Relaxed structures from a DFT study of interstitial Ni in ZnO (P63mc)

They can include metastable forms and reference structures, such as a clean host or a free molecule. Learned potentials proposed many of the starting structures, and made any amorphous part.

A periodic cell (NiO36Zn36, charge +2, atomic moments summing to 2 μB), relaxed in r2SCAN:
73
Lattice="9.7064 0 0 4.8532 8.406 0 0 0 10.4233" pbc="T T T"
Zn 3.259 1.866 0.017
Zn 6.485 1.857 0.019
Zn 8.076 4.645 0.017
Zn 11.354 4.641 0.012
Zn 4.866 4.664 0.015
Zn 9.714 7.482 0.01
Ni 4.846 8.384 0.895
O 9.713 1.744 1.92
O 6.385 7.507 1.917
O 13.026 7.498 1.912
O 3.249 1.858 1.981
O 6.47 1.854 1.984
O 4.858 4.643 1.978
O 8.089 4.65 1.98
O 11.326 4.649 1.977
O 9.705 7.459 1.975
Zn 4.856 0.928 2.629
Zn 3.247 3.716 2.626
Zn 6.462 3.712 2.629
Zn 9.705 3.701 2.595
Zn 8.079 6.523 2.594
Zn 11.327 6.522 2.594
Zn 1.713 0.965 2.734
Zn 7.999 0.957 2.739
Zn 4.85 6.412 2.735
O 4.867 0.947 4.591
O 3.264 3.721 4.587
O 6.463 3.714 4.592
O 9.715 3.697 4.551
O 8.071 6.543 4.55
O 11.358 6.544 4.55
O 1.634 0.928 4.658
O 8.101 0.923 4.661
O 4.862 6.528 4.658
Zn 11.341 4.657 5.148
Zn 9.715 7.473 5.149
Zn 8.092 4.659 5.152
Zn 3.268 1.876 5.27
Zn 6.47 1.868 5.278
Zn 9.721 1.866 5.278
Zn 4.865 4.643 5.275
Zn 6.486 7.464 5.277
Zn 12.947 7.459 5.282
O 8.072 4.641 7.123
O 11.347 4.636 7.118
O 9.707 7.476 7.12
O 3.237 1.846 7.245
O 6.493 1.842 7.254
O 9.713 1.854 7.262
O 4.859 4.671 7.252
O 6.476 7.459 7.261
O 12.944 7.454 7.268
Zn 9.708 3.771 7.718
Zn 8.133 6.494 7.716
Zn 11.279 6.489 7.706
Zn 1.627 0.923 7.849
Zn 4.861 0.903 7.824
Zn 3.23 3.724 7.823
Zn 6.482 3.722 7.826
Zn 8.1 0.917 7.864
Zn 4.86 6.526 7.86
O 9.711 3.869 9.703
O 8.218 6.45 9.702
O 11.197 6.443 9.693
O 4.868 0.923 9.807
O 3.251 3.728 9.805
O 6.476 3.721 9.809
O 1.56 0.889 9.9
O 8.187 0.869 9.923
O 4.866 6.63 9.919
Zn 12.718 7.319 10.243
Zn 9.733 2.115 10.271
Zn 6.713 7.355 10.265

A periodic cell (NiO36Zn36, charge +4), relaxed in r2SCAN:
73
Lattice="9.7064 0 0 4.8532 8.406 0 0 0 10.4233" pbc="T T T"
Zn 3.232 1.826 0.049
Zn 4.863 4.553 0.023
Zn 8.059 4.674 0.013
Zn 11.364 4.674 0.014
Zn 9.715 7.501 0.02
Zn 6.496 1.813 0.058
Ni 9.706 0.066 0.847
O 9.713 1.847 1.946
O 6.258 7.613 1.869
O 13.148 7.606 1.852
O 3.24 1.87 2.005
O 6.478 1.869 2.012
O 4.854 4.652 1.986
O 8.074 4.718 1.982
O 11.337 4.701 1.982
O 9.707 7.51 1.988
Zn 3.244 3.73 2.638
Zn 6.47 3.733 2.636
Zn 9.702 3.796 2.622
Zn 8.1 6.572 2.6
Zn 11.316 6.567 2.585
Zn 4.857 0.977 2.68
Zn 4.849 6.417 2.748
Zn 1.693 1.027 2.772
Zn 8.03 1.022 2.774
O 8.053 6.574 4.541
O 11.367 6.579 4.531
O 4.856 0.971 4.643
O 3.243 3.714 4.605
O 6.464 3.717 4.603
O 9.711 3.74 4.57
O 1.609 0.946 4.688
O 8.107 0.946 4.692
O 4.849 6.522 4.672
Zn 8.07 4.684 5.162
Zn 11.348 4.693 5.156
Zn 9.71 7.485 5.156
Zn 3.239 1.873 5.315
Zn 6.469 1.874 5.311
Zn 9.712 1.904 5.314
Zn 4.851 4.627 5.261
Zn 6.463 7.476 5.284
Zn 12.95 7.479 5.299
O 8.057 4.665 7.129
O 11.347 4.663 7.12
O 9.702 7.478 7.121
O 4.851 4.616 7.237
O 3.198 1.826 7.299
O 6.509 1.82 7.296
O 9.711 1.88 7.301
O 6.461 7.461 7.268
O 12.953 7.457 7.288
Zn 9.701 3.801 7.712
Zn 8.125 6.515 7.733
Zn 11.275 6.512 7.727
Zn 4.851 0.904 7.835
Zn 3.208 3.717 7.83
Zn 6.489 3.708 7.834
Zn 4.86 6.469 7.811
Zn 1.587 0.904 7.89
Zn 8.126 0.91 7.881
O 9.71 3.942 9.687
O 8.209 6.486 9.714
O 11.206 6.482 9.711
O 4.861 0.939 9.815
O 3.213 3.681 9.809
O 6.505 3.668 9.815
O 4.865 6.483 9.837
O 1.428 0.83 10.021
O 8.293 0.827 10.022
Zn 12.801 7.23 10.225
Zn 9.717 2.235 10.341
Zn 6.631 7.245 10.268

A periodic cell (NiO36Zn36, charge +4, atomic moments summing to 3.9 μB), relaxed in r2SCAN:
73
Lattice="9.7064 0 0 4.8532 8.406 0 0 0 10.4233" pbc="T T T"
Zn 3.245 1.873 0.024
Zn 6.481 1.869 0.019
Zn 4.86 4.677 0.018
Zn 8.076 4.663 0.006
Zn 11.35 4.664 0.003
Zn 9.714 7.498 0.004
Ni 9.708 0.009 0.9
O 9.712 1.764 1.919
O 6.388 7.524 1.916
O 13.027 7.519 1.916
O 3.255 1.877 1.989
O 6.46 1.873 1.984
O 4.855 4.651 1.984
O 8.083 4.664 1.969
O 11.33 4.666 1.967
O 9.706 7.477 1.967
Zn 4.857 0.94 2.626
Zn 3.241 3.735 2.625
Zn 6.463 3.729 2.624
Zn 9.707 3.724 2.571
Zn 8.078 6.543 2.577
Zn 11.332 6.543 2.579
Zn 1.711 0.988 2.726
Zn 8.002 0.985 2.726
Zn 4.853 6.434 2.72
O 9.711 3.706 4.539
O 8.072 6.548 4.544
O 11.354 6.55 4.545
O 4.863 0.952 4.595
O 3.261 3.729 4.593
O 6.457 3.722 4.594
O 1.635 0.938 4.658
O 8.092 0.934 4.658
O 4.862 6.532 4.654
Zn 8.089 4.666 5.139
Zn 11.331 4.667 5.139
Zn 9.711 7.474 5.141
Zn 3.261 1.882 5.268
Zn 6.464 1.874 5.274
Zn 9.714 1.871 5.267
Zn 4.859 4.657 5.273
Zn 6.481 7.471 5.266
Zn 12.944 7.468 5.269
O 8.07 4.655 7.111
O 11.345 4.654 7.111
O 9.707 7.491 7.111
O 3.233 1.86 7.24
O 6.481 1.858 7.246
O 9.709 1.869 7.249
O 4.856 4.677 7.247
O 6.475 7.466 7.25
O 12.944 7.467 7.252
Zn 9.707 3.782 7.712
Zn 8.128 6.511 7.714
Zn 11.286 6.512 7.711
Zn 4.853 0.917 7.83
Zn 3.224 3.736 7.828
Zn 6.481 3.737 7.83
Zn 1.619 0.931 7.85
Zn 8.094 0.93 7.857
Zn 4.854 6.539 7.864
O 9.71 3.886 9.688
O 8.22 6.467 9.689
O 11.202 6.468 9.685
O 4.861 0.942 9.801
O 3.245 3.737 9.801
O 6.474 3.735 9.802
O 1.558 0.898 9.892
O 8.174 0.892 9.902
O 4.86 6.628 9.905
Zn 9.723 2.122 10.24
Zn 12.722 7.344 10.266
Zn 6.701 7.357 10.261

A periodic cell (NiO36Zn36, charge +1, atomic moments summing to 1 μB), relaxed in r2SCAN:
73
Lattice="9.7064 0 0 4.8532 8.406 0 0 0 10.4233" pbc="T T T"
Ni 0.611 0.342 1.81
O 9.508 1.934 1.824
O 6.431 7.248 1.813
O 3.369 1.941 1.934
O 6.465 1.885 1.94
O 4.867 4.648 1.939
O 11.3 4.63 1.964
O 8.087 4.664 1.953
O 12.871 7.427 1.965
O 9.666 7.465 1.963
Zn 4.929 0.906 2.575
Zn 7.952 0.887 2.632
Zn 6.476 3.736 2.575
Zn 9.678 3.736 2.593
Zn 3.253 3.808 2.576
Zn 4.748 6.433 2.632
Zn 8.079 6.508 2.589
Zn 11.248 6.488 2.589
Zn 2.148 1.239 3.12
O 6.464 3.73 4.548
O 4.842 0.936 4.553
O 8.085 0.922 4.576
O 3.233 3.724 4.555
O 9.706 3.712 4.556
O 4.843 6.538 4.576
O 8.069 6.548 4.553
O 11.298 6.521 4.556
O 1.689 0.975 4.89
Zn 6.471 1.875 5.2
Zn 4.861 4.665 5.2
Zn 8.085 4.667 5.17
Zn 11.321 4.66 5.202
Zn 9.697 7.472 5.2
Zn 12.909 7.451 5.198
Zn 9.661 1.881 5.256
Zn 6.46 7.426 5.253
Zn 3.397 1.961 5.402
O 8.073 4.657 7.134
O 6.449 1.864 7.159
O 9.674 1.864 7.214
O 4.84 4.65 7.158
O 11.322 4.662 7.164
O 6.456 7.443 7.212
O 12.908 7.45 7.155
O 9.7 7.47 7.162
O 3.267 1.883 7.307
Zn 1.611 0.927 7.751
Zn 8.05 0.903 7.768
Zn 6.463 3.73 7.788
Zn 9.692 3.751 7.769
Zn 4.812 6.517 7.765
Zn 8.099 6.511 7.767
Zn 11.299 6.521 7.81
Zn 4.881 0.901 7.853
Zn 3.224 3.771 7.854
O 1.613 0.931 9.738
O 8.05 0.902 9.737
O 9.7 3.77 9.74
O 4.806 6.517 9.734
O 8.118 6.513 9.737
O 4.855 0.924 9.814
O 3.229 3.74 9.814
O 6.474 3.736 9.761
O 11.306 6.526 9.779
Zn 9.661 1.897 10.209
Zn 6.475 7.416 10.201
Zn 3.22 1.857 10.375
Zn 6.476 1.877 10.391
Zn 4.864 4.668 10.39
Zn 8.084 4.666 10.406
Zn 11.315 4.669 10.408
Zn 9.702 7.462 10.407
Zn 12.921 7.458 10.397

A periodic cell (NiO36Zn36, charge +2, atomic moments summing to 2 μB), relaxed in r2SCAN:
73
Lattice="9.7064 0 0 4.8532 8.406 0 0 0 10.4233" pbc="T T T"
Zn 3.254 1.866 0.036
Zn 6.489 1.867 0.026
Zn 9.672 1.878 0.047
Zn 8.087 4.625 0.047
Zn 9.727 7.47 0.033
Zn 6.443 7.444 0.094
O 4.868 4.609 1.876
O 11.313 4.644 1.912
O 12.911 7.487 1.876
O 3.268 1.86 2.017
O 6.486 1.857 1.999
O 9.71 1.856 2.023
O 8.091 4.655 2.023
O 9.726 7.469 2.015
O 6.447 7.447 2.153
Zn 4.717 6.442 2.438
Zn 3.234 3.76 2.525
Zn 11.357 6.497 2.523
Zn 4.887 0.928 2.608
Zn 8.091 0.904 2.604
Zn 1.636 0.99 2.567
Zn 6.459 3.721 2.606
Zn 9.717 3.727 2.616
Zn 8.149 6.503 2.565
O 3.248 3.827 4.505
O 4.705 6.433 4.45
O 11.424 6.465 4.503
Zn 6.292 7.361 4.49
O 4.861 0.912 4.62
O 8.137 0.918 4.582
O 6.499 3.748 4.583
O 9.704 3.718 4.592
O 1.73 0.88 4.669
O 8.108 6.64 4.671
Zn 3.338 2.064 5.092
Zn 9.941 7.422 5.091
Zn 6.533 1.879 5.198
Zn 9.745 1.856 5.241
Zn 11.316 4.64 5.199
Zn 4.89 4.652 5.221
Zn 8.11 4.689 5.232
Zn 12.954 7.479 5.22
Ni 7.895 8.273 6.106
O 3.197 1.704 7.112
O 9.56 7.488 7.113
O 6.459 1.844 7.164
O 9.688 1.846 7.201
O 4.829 4.633 7.179
O 8.071 4.646 7.194
O 11.299 4.637 7.163
O 12.908 7.445 7.178
O 6.525 7.491 7.256
Zn 8.064 0.915 7.82
Zn 3.203 3.688 7.772
Zn 6.458 3.701 7.816
Zn 9.678 3.71 7.825
Zn 4.854 6.526 7.766
Zn 11.276 6.508 7.769
Zn 4.907 0.941 7.889
Zn 1.494 0.94 7.991
Zn 8.036 6.404 7.991
O 3.221 3.688 9.73
O 11.29 6.529 9.728
O 4.861 0.925 9.824
O 8.089 0.938 9.782
O 6.489 3.714 9.779
O 9.69 3.719 9.79
O 4.872 6.53 9.758
O 1.61 0.915 9.924
O 8.079 6.527 9.921
Zn 4.85 4.634 10.324
Zn 12.928 7.462 10.323
Zn 11.319 4.655 10.359

A periodic cell (NiO36Zn36, charge +1, atomic moments summing to 1 μB), relaxed in r2SCAN:
73
Lattice="9.7064 0 0 4.8532 8.406 0 0 0 10.4233" pbc="T T T"
Zn 6.463 1.87 0.002
Zn 11.332 4.671 0.014
Zn 6.434 7.491 0.022
Zn 8.081 4.608 0.051
Zn 9.759 7.516 0.054
O 3.28 1.915 1.911
O 9.594 1.938 1.922
O 4.836 4.609 1.918
O 12.821 7.523 1.928
O 6.437 1.878 1.971
O 8.042 4.671 2.011
O 11.31 4.674 1.989
O 9.673 7.501 2.014
O 6.364 7.533 2.11
Zn 1.587 1.158 2.355
Zn 4.642 6.45 2.388
Zn 8.061 6.542 2.474
Zn 4.834 0.956 2.621
Zn 8.042 0.954 2.613
Zn 3.219 3.742 2.626
Zn 6.438 3.724 2.62
Zn 9.675 3.773 2.622
Zn 11.266 6.537 2.626
Zn 6.074 7.726 4.238
O 1.562 1.172 4.375
O 4.644 6.492 4.396
O 8.049 6.55 4.51
O 4.817 0.936 4.592
O 8.07 0.942 4.586
O 3.241 3.75 4.587
O 6.453 3.754 4.592
O 9.684 3.782 4.587
O 11.261 6.541 4.591
Zn 3.2 1.878 5.2
Zn 6.435 1.882 5.196
Zn 9.662 1.925 5.219
Zn 4.85 4.715 5.206
Zn 11.33 4.673 5.202
Zn 12.866 7.482 5.217
Zn 8.079 4.628 5.252
Zn 9.709 7.501 5.25
Ni 7.187 6.985 6.038
O 3.218 1.843 7.174
O 9.718 1.84 7.184
O 6.453 1.863 7.164
O 8.119 4.644 7.242
O 4.867 4.686 7.179
O 11.332 4.657 7.173
O 9.722 7.44 7.235
O 12.957 7.455 7.181
O 6.52 7.433 7.629
Zn 4.847 0.923 7.805
Zn 8.066 0.929 7.772
Zn 3.247 3.724 7.764
Zn 6.466 3.719 7.812
Zn 9.747 3.701 7.824
Zn 11.355 6.507 7.822
Zn 1.615 0.972 7.892
Zn 4.801 6.508 7.901
Zn 8.28 6.412 8.119
O 8.062 0.949 9.742
O 3.216 3.75 9.737
O 4.858 0.933 9.774
O 6.475 3.729 9.781
O 9.707 3.762 9.789
O 11.302 6.528 9.789
O 1.602 0.961 9.882
O 4.818 6.537 9.885
O 8.099 6.535 10.028
Zn 3.268 1.901 10.367
Zn 9.649 1.895 10.379
Zn 4.845 4.628 10.374
Zn 12.89 7.511 10.384

A periodic cell (NiO36Zn36, charge +1, atomic moments summing to 1 μB), relaxed in r2SCAN:
73
Lattice="9.7064 0 0 4.8532 8.406 0 0 0 10.4233" pbc="T T T"
Zn 11.325 4.691 0
Ni 3.4 0.111 1.62
O 3.077 1.973 1.914
O 9.707 7.318 1.907
O 6.457 1.886 1.966
O 9.629 1.908 1.962
O 8.064 4.627 1.963
O 4.856 4.712 1.977
O 11.316 4.685 1.973
O 6.533 7.543 2.009
O 12.949 7.491 1.974
Zn 8.065 0.938 2.612
Zn 3.234 3.803 2.611
Zn 6.444 3.751 2.611
Zn 9.707 3.763 2.603
Zn 11.365 6.526 2.614
Zn 4.857 6.573 2.6
Zn 1.434 1.06 2.761
Zn 8.081 6.36 2.757
Zn 5.03 1.061 2.866
O 8.076 0.967 4.581
O 3.248 3.765 4.576
O 6.468 3.753 4.579
O 9.703 3.763 4.576
O 4.868 6.577 4.561
O 11.324 6.574 4.578
O 1.597 0.979 4.672
O 4.862 0.97 4.736
O 8.091 6.542 4.668
Zn 4.865 4.714 5.208
Zn 11.326 4.696 5.197
Zn 6.464 7.498 5.247
Zn 12.956 7.502 5.206
Zn 3.216 1.932 5.272
Zn 6.519 1.928 5.302
Zn 9.664 1.921 5.268
Zn 8.088 4.65 5.264
Zn 9.721 7.47 5.271
O 3.219 1.901 7.231
O 6.463 1.888 7.244
O 9.673 1.899 7.216
O 4.854 4.702 7.175
O 8.077 4.663 7.213
O 11.312 4.686 7.161
O 6.456 7.49 7.204
O 9.701 7.479 7.23
O 12.946 7.494 7.173
Zn 4.835 0.949 7.812
Zn 8.077 0.937 7.842
Zn 1.585 0.953 7.792
Zn 3.231 3.787 7.797
Zn 6.448 3.761 7.84
Zn 9.709 3.764 7.836
Zn 8.065 6.535 7.786
Zn 11.341 6.542 7.788
Zn 4.841 6.557 7.827
O 4.829 0.945 9.799
O 1.576 0.962 9.763
O 8.065 0.953 9.81
O 6.46 3.748 9.808
O 3.244 3.808 9.767
O 9.711 3.762 9.803
O 8.067 6.525 9.758
O 11.368 6.54 9.761
O 4.861 6.568 9.803
Zn 3.193 1.951 10.292
Zn 9.733 7.427 10.28
Zn 6.442 1.881 10.4
Zn 9.684 1.894 10.409
Zn 4.864 4.704 10.418
Zn 8.084 4.678 10.41
Zn 6.474 7.5 10.374
Zn 12.951 7.497 10.417

A periodic cell (NiO36Zn36), relaxed in r2SCAN:
73
Lattice="9.7064 0 0 4.8532 8.406 0 0 0 10.4233" pbc="T T T"
Zn 11.289 4.701 0.052
Zn 12.892 7.493 0.052
Ni 10.503 6.989 0.802
O 3.286 1.824 1.962
O 6.491 1.855 1.959
O 9.728 1.863 1.954
O 4.893 4.649 1.953
O 8.12 4.667 1.961
O 13.037 7.443 2.048
O 6.527 7.455 1.962
O 11.405 4.606 2.054
O 9.81 7.406 2.428
Zn 6.508 3.722 2.55
Zn 1.633 0.926 2.558
Zn 4.897 0.918 2.617
Zn 8.113 0.922 2.571
Zn 3.321 3.68 2.608
Zn 9.734 3.729 2.579
Zn 4.937 6.492 2.606
Zn 8.111 6.508 2.627
Zn 11.543 6.417 2.858
O 1.604 0.95 4.528
O 8.115 0.941 4.547
O 6.468 3.752 4.526
O 4.859 0.961 4.634
O 9.723 3.728 4.556
O 3.277 3.754 4.577
O 4.865 6.516 4.576
O 8.073 6.537 4.641
O 11.371 6.526 4.789
Zn 3.204 1.887 5.144
Zn 6.518 1.898 5.138
Zn 9.713 1.876 5.211
Zn 8.098 4.637 5.151
Zn 11.344 4.601 5.224
Zn 4.885 4.671 5.248
Zn 6.447 7.505 5.159
Zn 9.701 7.485 5.185
Zn 13.024 7.515 5.231
O 3.129 1.946 7.114
O 6.528 1.916 7.109
O 8.082 4.615 7.118
O 6.361 7.526 7.126
O 9.688 1.879 7.179
O 4.85 4.673 7.221
O 11.289 4.66 7.182
O 12.933 7.507 7.189
O 9.614 7.543 7.277
Zn 4.827 1.149 7.55
Zn 7.911 6.469 7.587
Zn 11.311 6.541 7.656
Zn 8.081 0.95 7.834
Zn 1.588 0.953 7.822
Zn 6.475 3.739 7.848
Zn 9.687 3.732 7.832
Zn 3.202 3.776 7.847
Zn 4.804 6.546 7.848
O 4.793 1.208 9.547
Zn 9.375 7.716 9.496
O 7.873 6.513 9.572
O 11.337 6.529 9.632
O 8.072 0.942 9.797
O 1.608 0.953 9.796
O 9.699 3.744 9.794
O 3.2 3.8 9.81
O 6.5 3.757 9.807
O 4.79 6.559 9.812
Zn 3.201 1.937 10.422
Zn 6.439 1.861 10.407
Zn 9.677 1.886 10.411
Zn 4.868 4.68 10.402
Zn 8.124 4.754 10.41
Zn 6.408 7.487 10.421

A periodic cell (NiO36Zn36), relaxed in r2SCAN:
73
Lattice="9.7064 0 0 4.8532 8.406 0 0 0 10.4233" pbc="T T T"
Zn 6.464 1.872 0.004
Zn 8.086 4.605 0.038
Zn 11.335 4.67 0.043
Zn 9.764 7.515 0.038
O 3.272 1.917 1.913
O 9.583 1.944 1.922
O 4.822 4.61 1.916
O 12.811 7.526 1.922
O 6.43 1.88 1.971
O 8.034 4.664 1.994
O 11.298 4.674 2.017
O 9.677 7.505 1.994
O 6.357 7.539 2.079
Zn 1.576 1.144 2.357
Zn 4.654 6.465 2.372
Zn 8.055 6.545 2.468
Zn 4.826 0.95 2.626
Zn 8.035 0.954 2.617
Zn 6.43 3.732 2.625
Zn 11.258 6.546 2.648
Zn 3.214 3.74 2.652
Zn 9.652 3.775 2.651
Zn 6.1 7.701 4.294
O 1.529 1.193 4.352
O 4.602 6.499 4.361
O 8.074 6.536 4.444
O 4.819 0.947 4.591
O 8.062 0.946 4.587
O 3.224 3.745 4.61
O 6.44 3.75 4.589
O 9.638 3.8 4.613
O 11.231 6.559 4.611
Zn 3.176 1.845 5.202
Zn 6.431 1.888 5.196
Zn 9.648 1.936 5.224
Zn 4.85 4.742 5.199
Zn 11.301 4.68 5.2
Zn 12.852 7.484 5.218
Zn 8.027 4.709 5.281
Zn 9.633 7.501 5.274
Ni 7.249 7.003 6.039
O 9.737 1.824 7.187
O 3.234 1.854 7.18
O 6.468 1.865 7.166
O 4.862 4.668 7.176
O 11.341 4.652 7.174
O 12.976 7.456 7.183
O 8.147 4.607 7.281
O 9.774 7.445 7.273
O 6.55 7.41 7.662
Zn 1.641 0.923 7.847
Zn 4.856 0.925 7.797
Zn 8.08 0.929 7.772
Zn 3.249 3.724 7.768
Zn 6.473 3.727 7.801
Zn 9.772 3.679 7.83
Zn 4.85 6.507 7.848
Zn 11.384 6.496 7.827
Zn 8.284 6.413 8.088
O 8.064 0.949 9.745
O 3.212 3.752 9.746
O 4.86 0.94 9.774
O 6.472 3.728 9.778
O 9.722 3.756 9.8
O 11.314 6.518 9.798
O 1.606 0.965 9.864
O 4.815 6.532 9.864
O 8.11 6.529 10.019
Zn 3.266 1.899 10.369
Zn 9.659 1.889 10.379
Zn 4.846 4.631 10.372
Zn 6.438 7.487 10.404
Zn 12.899 7.506 10.38

A periodic cell (NiO70Zn70, charge +2, atomic moments summing to 2 μB), relaxed in r2SCAN:
141
Lattice="9.7064 5.604 -5.2116 3.2355 11.208 5.2116 11.3242 -2.802 5.2116" pbc="T T T"
Ni 9.694 5.596 -4.377
O 8.175 4.717 -3.329
O 11.227 4.729 -3.323
O 9.709 7.358 -3.323
Zn 6.48 3.74 -2.634
Zn 9.702 3.629 -2.517
Zn 7.995 6.581 -2.516
Zn 11.42 6.592 -2.514
O 6.487 3.744 -0.674
O 12.926 3.77 -0.666
O 9.728 9.308 -0.666
O 9.708 3.743 -0.596
O 16.191 3.739 -0.628
O 8.097 6.534 -0.595
O 11.336 6.544 -0.591
O 14.564 6.547 -0.629
O 12.954 9.337 -0.629
O 11.334 12.15 -0.629
O 1.536 0.886 -0.543
O 19.503 3.683 -0.525
O 12.943 15.045 -0.526
Zn 3.234 1.866 0
Zn 6.468 1.879 -0.011
Zn 9.685 1.856 0.013
Zn 12.922 1.901 -0.025
Zn 4.863 4.66 -0.01
Zn 8.078 4.662 0.026
Zn 11.327 4.677 0.039
Zn 14.559 4.686 -0.009
Zn 17.798 4.663 0.028
Zn 6.452 7.457 0.013
Zn 9.715 7.469 0.04
Zn 12.971 7.487 0.039
Zn 16.179 7.467 0.029
Zn 8.109 10.239 -0.024
Zn 11.339 10.263 -0.008
Zn 14.558 10.274 0.029
Zn 12.938 13.08 0.025
O 4.83 -0.922 1.967
O 3.259 1.879 1.968
O 6.475 1.869 1.964
O 9.681 1.878 1.977
O 12.978 1.9 1.95
O 16.201 1.875 1.961
O 1.619 4.641 1.967
O 4.858 4.671 1.964
O 8.072 4.66 1.984
O 11.317 4.672 2.002
O 14.556 4.685 1.965
O 17.769 4.676 1.993
O 6.468 7.445 1.978
O 19.417 7.425 1.974
O 9.706 7.465 2.002
O 12.942 7.471 2.007
O 16.172 7.473 2.002
O 8.135 10.289 1.951
O 11.336 10.263 1.965
O 14.559 10.265 2.001
O 17.781 10.265 1.987
O 12.936 13.047 1.991
O 9.725 13.092 1.96
O 16.139 13.102 1.974
Zn 11.339 1.008 2.519
Zn 6.543 9.315 2.519
Zn 4.876 0.942 2.615
Zn 8.077 0.937 2.619
Zn 14.573 0.942 2.592
Zn 3.256 3.748 2.615
Zn 6.46 3.728 2.622
Zn 9.693 3.742 2.612
Zn 16.142 3.738 2.614
Zn 12.949 3.756 2.612
Zn 4.852 6.525 2.619
Zn 8.089 6.522 2.612
Zn 11.329 6.539 2.636
Zn 14.555 6.54 2.639
Zn 17.776 6.549 2.631
Zn 21.038 6.513 2.584
Zn 9.729 9.335 2.612
Zn 12.942 9.334 2.639
Zn 16.171 9.334 2.64
Zn 19.39 9.311 2.596
Zn 8.103 12.149 2.592
Zn 11.309 12.11 2.613
Zn 14.561 12.116 2.63
Zn 17.76 12.136 2.595
Zn 16.16 14.96 2.583
O 11.333 1.133 4.513
O 6.648 9.246 4.513
O 20.844 12.033 4.505
O 8.094 0.912 4.598
O 14.557 0.918 4.572
O 6.455 3.724 4.595
O 16.169 3.726 4.585
O 9.69 3.762 4.582
O 12.97 3.783 4.585
O 4.838 6.55 4.597
O 8.104 6.509 4.582
O 11.336 6.543 4.618
O 17.789 6.521 4.608
O 14.568 6.555 4.622
O 9.762 9.339 4.585
O 12.962 9.337 4.622
O 16.169 9.335 4.624
O 19.374 9.296 4.572
O 8.074 12.146 4.572
O 11.312 12.137 4.585
O 14.543 12.144 4.607
O 17.739 12.13 4.571
Zn 11.339 -0.646 5.038
Zn 5.111 10.143 5.037
Zn 22.39 12.924 5.008
Zn 9.656 1.924 5.215
Zn 13.004 1.94 5.209
Zn 8.068 4.657 5.221
Zn 11.32 4.662 5.195
Zn 14.579 4.692 5.238
Zn 6.495 7.398 5.215
Zn 9.699 7.471 5.196
Zn 12.945 7.472 5.249
Zn 16.186 7.474 5.245
Zn 20.993 10.181 5.202
Zn 8.182 10.29 5.209
Zn 11.354 10.277 5.24
Zn 14.566 10.279 5.245
Zn 17.793 10.272 5.221
Zn 19.315 13.089 5.202
O 11.311 4.619 7.174
O 14.557 4.679 7.231
O 9.657 7.485 7.174
O 11.333 10.265 7.232
O 17.789 10.27 7.212
O 12.919 7.458 7.265
O 16.194 7.462 7.257
O 14.559 10.292 7.257
Zn 11.245 6.491 7.718
Zn 12.936 3.718 7.812
Zn 14.559 6.536 7.835
Zn 9.689 9.342 7.812
Zn 12.942 9.338 7.838
Zn 16.181 9.342 7.823
